Relaxed structures: CuPt3

One point defect at a time was put into CuPt3: Cu-on-Pt antisite; Cu vacancy. The perfect cell has 32 atoms. Its lattice was held, and the atoms relaxed.

A neutral Cu-on-Pt antisite in CuPt3 (Pm-3m), 32-atom cell, relaxed in PBE (VASP):
{"group": "P4/mmm", "cell": {"a": 7.789, "c": 7.789}, "sites": [["Cu", "1a", 0, 0, 0], ["Cu", "4j", 0.2479, 0.2479, 0], ["Cu", "4k", 0.2498, 0.2498, 0.5], ["Pt", "1b", 0, 0, 0.5], ["Pt", "1c", 0.5, 0.5, 0], ["Pt", "1d", 0.5, 0.5, 0.5], ["Pt", "2e", 0, 0.5, 0.5], ["Pt", "2f", 0, 0.5, 0], ["Pt", "8s", 0, 0.2477, 0.248], ["Pt", "8t", 0.2496, 0.5, 0.2496]]}

A neutral Cu vacancy in CuPt3 (Pm-3m), 32-atom cell, relaxed in PBE (VASP):
{"group": "Pm-3m", "cell": {"a": 7.789}, "sites": [["Cu", "1b", 0.5, 0.5, 0.5], ["Cu", "3c", 0, 0.5, 0.5], ["Cu", "3d", 0, 0, 0.5], ["Pt", "12i", 0, 0.2472, 0.2472], ["Pt", "12j", 0.249, 0.249, 0.5]]}
